Relaxed structures: Sr2NbTiO6

Biaxial strain was applied to Sr2NbTiO6 in the (001) plane. Positive strain is tensile. Indices refer to the conventional cell of the ordered crystal (P4/mmm). The atoms and the rest of the lattice relaxed, so that the only stress is the imposed one.

Sr2NbTiO6 (P4/mmm), -0.5% biaxial strain in the (001) plane, relaxed in PBEsol (Quantum ESPRESSO):
{"group": "P4/mmm", "cell": {"a": 3.943, "c": 7.935}, "sites": [["Nb", "1a", 0, 0, 0], ["O", "2e", 0, 0.5, 0.5], ["O", "2f", 0, 0.5, 0], ["O", "2g", 0, 0, 0.2519], ["Sr", "2h", 0.5, 0.5, 0.2658], ["Ti", "1b", 0, 0, 0.5]]}

Sr2NbTiO6 (P4/mmm), -1% biaxial strain in the (001) plane, relaxed in PBEsol (Quantum ESPRESSO):
{"group": "P4/mmm", "cell": {"a": 3.923, "c": 7.957}, "sites": [["Nb", "1a", 0, 0, 0], ["O", "2e", 0, 0.5, 0.5], ["O", "2f", 0, 0.5, 0], ["O", "2g", 0, 0, 0.2519], ["Sr", "2h", 0.5, 0.5, 0.2659], ["Ti", "1b", 0, 0, 0.5]]}

Sr2NbTiO6 (P4/mmm), -1.5% biaxial strain in the (001) plane, relaxed in PBEsol (Quantum ESPRESSO):
{"group": "P4/mmm", "cell": {"a": 3.903, "c": 7.98}, "sites": [["Nb", "1a", 0, 0, 0], ["O", "2e", 0, 0.5, 0.5], ["O", "2f", 0, 0.5, 0], ["O", "2g", 0, 0, 0.2518], ["Sr", "2h", 0.5, 0.5, 0.266], ["Ti", "1b", 0, 0, 0.5]]}

Sr2NbTiO6 (P4/mmm), -1.5% biaxial strain in the (001) plane, other dimensions held, relaxed in PBEsol (Quantum ESPRESSO):
{"group": "P4/mmm", "cell": {"a": 3.903, "c": 7.913}, "sites": [["Nb", "1a", 0, 0, 0], ["O", "2e", 0, 0.5, 0.5], ["O", "2f", 0, 0.5, 0], ["O", "2g", 0, 0, 0.2521], ["Sr", "2h", 0.5, 0.5, 0.2655], ["Ti", "1b", 0, 0, 0.5]]}
